Relaxed structures: Li8TeSe3O16

In Li8TeSe3O16, every Te atom was replaced by S or W. Each began in the structure of Li8TeSe3O16, and the atoms and the lattice relaxed within its symmetry.

Li8TeSe3O16 (P2), relaxed in LDA (GPAW):
{"group": "P2", "cell": {"a": 5.859, "b": 5.875, "c": 7.902, "beta": 90.56}, "sites": [["Li", "1c", 0.5, 0.267, 0], ["Li", "1d", 0.5, 0.7356, 0.5], ["Li", "2e", 0.2566, 0.2563, 0.3808], ["Li", "2e", 0.2603, 0.7456, 0.1263], ["Li", "2e", 0.275, 0.5022, 0.7485], ["O", "2e", 0.0179, 0.2174, 0.7579], ["O", "2e", 0.0183, 0.7775, 0.7293], ["O", "2e", 0.2208, 0.5492, 0.4883], ["O", "2e", 0.2219, 0.9819, 0.5165], ["O", "2e", 0.229, 0.0096, 0.9758], ["O", "2e", 0.2373, 0.4635, 0.0107], ["O", "2e", 0.4521, 0.2192, 0.7356], ["O", "2e", 0.455, 0.7803, 0.7542], ["Se", "1b", 0, 0.7343, 0.5], ["Se", "2e", 0.2666, 0.998, 0.7441], ["Te", "1a", 0, 0.2617, 0]]}

Li8Se3SO16 (P2), relaxed in PBEsol (VASP):
{"group": "P2", "cell": {"a": 6.12, "b": 7.078, "c": 7.58, "beta": 90.86}, "sites": [["Li", "1c", 0.5, 0.8088, 0], ["Li", "1d", 0.5, 0.3434, 0.5], ["Li", "2e", 0.1969, 0.7727, 0.6379], ["Li", "2e", 0.2316, 0.2217, 0.8776], ["Li", "2e", 0.2827, 0.5852, 0.2516], ["O", "2e", 0.002, 0.6931, 0.8363], ["O", "2e", 0.0083, 0.2655, 0.6886], ["O", "2e", 0.1945, 0.9474, 0.4282], ["O", "2e", 0.204, 0.4621, 0.012], ["O", "2e", 0.2272, 0.5174, 0.4942], ["O", "2e", 0.259, 0.0134, 0.0607], ["O", "2e", 0.4787, 0.1804, 0.7007], ["O", "2e", 0.487, 0.7926, 0.7527], ["S", "1a", 0, 0.578, 0], ["Se", "1b", 0, 0.3789, 0.5], ["Se", "2e", 0.3589, 0.994, 0.2651]]}

Li8Se3SO16 (P2), relaxed in r2SCAN (VASP):
{"group": "P2", "cell": {"a": 6.075, "b": 7.053, "c": 7.55, "beta": 91.01}, "sites": [["Li", "1c", 0.5, 0.8061, 0], ["Li", "1d", 0.5, 0.3425, 0.5], ["Li", "2e", 0.1917, 0.7757, 0.6377], ["Li", "2e", 0.2307, 0.2224, 0.877], ["Li", "2e", 0.287, 0.5818, 0.2504], ["O", "2e", 0.0007, 0.6923, 0.8366], ["O", "2e", 0.0094, 0.2668, 0.6879], ["O", "2e", 0.1949, 0.9468, 0.4264], ["O", "2e", 0.2044, 0.4625, 0.0112], ["O", "2e", 0.2272, 0.5178, 0.494], ["O", "2e", 0.2589, 0.013, 0.0599], ["O", "2e", 0.4806, 0.1806, 0.7014], ["O", "2e", 0.4854, 0.7936, 0.7526], ["S", "1a", 0, 0.5781, 0], ["Se", "1b", 0, 0.3801, 0.5], ["Se", "2e", 0.3591, 0.9934, 0.2639]]}

Li8Se3SO16 (P2), relaxed in LDA (GPAW):
{"group": "P2", "cell": {"a": 5.938, "b": 6.956, "c": 7.522, "beta": 91.37}, "sites": [["Li", "1c", 0.5, 0.797, 0], ["Li", "1d", 0.5, 0.3446, 0.5], ["Li", "2e", 0.1859, 0.7811, 0.6372], ["Li", "2e", 0.2311, 0.2194, 0.8765], ["Li", "2e", 0.294, 0.5758, 0.2525], ["O", "2e", 0.0018, 0.2696, 0.6898], ["O", "2e", 0.0027, 0.6936, 0.1647], ["O", "2e", 0.1858, 0.947, 0.4237], ["O", "2e", 0.2102, 0.4607, 0.0103], ["O", "2e", 0.2318, 0.5219, 0.4987], ["O", "2e", 0.2546, 0.0121, 0.0573], ["O", "2e", 0.4792, 0.1821, 0.7009], ["O", "2e", 0.4838, 0.7924, 0.7513], ["S", "1a", 0, 0.5778, 0], ["Se", "1b", 0, 0.3825, 0.5], ["Se", "2e", 0.3554, 0.9934, 0.2625]]}

Li8WSe3O16 (P2), relaxed in PBEsol (VASP) (doubtful: two programs disagree under PBEsol):
{"group": "P2", "cell": {"a": 5.91, "b": 5.915, "c": 8.036, "beta": 90.44}, "sites": [["Li", "1c", 0.5, 0.2493, 0], ["Li", "1d", 0.5, 0.7412, 0.5], ["Li", "2e", 0.2526, 0.2541, 0.3797], ["Li", "2e", 0.2674, 0.7624, 0.1292], ["Li", "2e", 0.2757, 0.4976, 0.7315], ["O", "2e", 0.0159, 0.7752, 0.7287], ["O", "2e", 0.0178, 0.2141, 0.7637], ["O", "2e", 0.2198, 0.549, 0.4873], ["O", "2e", 0.2211, 0.9822, 0.5191], ["O", "2e", 0.2317, 0.0082, 0.9708], ["O", "2e", 0.2346, 0.466, 0.0256], ["O", "2e", 0.451, 0.2179, 0.7373], ["O", "2e", 0.4537, 0.7758, 0.7501], ["Se", "1b", 0, 0.7371, 0.5], ["Se", "2e", 0.265, 0.9944, 0.7482], ["W", "1a", 0, 0.2782, 0]]}

Li8WSe3O16 (P2), relaxed in r2SCAN (VASP) (doubtful: two programs disagree under PBEsol):
{"group": "P2", "cell": {"a": 5.893, "b": 5.905, "c": 7.987, "beta": 90.56}, "sites": [["Li", "1c", 0.5, 0.2508, 0], ["Li", "1d", 0.5, 0.7391, 0.5], ["Li", "2e", 0.2517, 0.2526, 0.3806], ["Li", "2e", 0.265, 0.7619, 0.1287], ["Li", "2e", 0.2791, 0.4979, 0.7318], ["O", "2e", 0.0173, 0.7756, 0.7285], ["O", "2e", 0.0187, 0.2142, 0.763], ["O", "2e", 0.2191, 0.549, 0.4874], ["O", "2e", 0.2206, 0.9812, 0.5194], ["O", "2e", 0.2332, 0.0082, 0.9703], ["O", "2e", 0.2358, 0.4676, 0.0228], ["O", "2e", 0.4518, 0.217, 0.7369], ["O", "2e", 0.455, 0.7769, 0.75], ["Se", "1b", 0, 0.7365, 0.5], ["Se", "2e", 0.2666, 0.9944, 0.7482], ["W", "1a", 0, 0.2807, 0]]}

Li8WSe3O16 (P2), relaxed in LDA (GPAW):
{"group": "P2", "cell": {"a": 5.858, "b": 5.866, "c": 7.902, "beta": 90.4}, "sites": [["Li", "1c", 0.5, 0.2494, 0], ["Li", "1d", 0.5, 0.7387, 0.5], ["Li", "2e", 0.2537, 0.2536, 0.3798], ["Li", "2e", 0.2665, 0.7627, 0.1293], ["Li", "2e", 0.277, 0.4972, 0.7329], ["O", "2e", 0.0168, 0.775, 0.7304], ["O", "2e", 0.018, 0.2145, 0.764], ["O", "2e", 0.2198, 0.5483, 0.4867], ["O", "2e", 0.2207, 0.9808, 0.5184], ["O", "2e", 0.2321, 0.0099, 0.9725], ["O", "2e", 0.2344, 0.4672, 0.0232], ["O", "2e", 0.4515, 0.2176, 0.7369], ["O", "2e", 0.4543, 0.7753, 0.7507], ["Se", "1b", 0, 0.7366, 0.5], ["Se", "2e", 0.2656, 0.994, 0.7492], ["W", "1a", 0, 0.2827, 0]]}
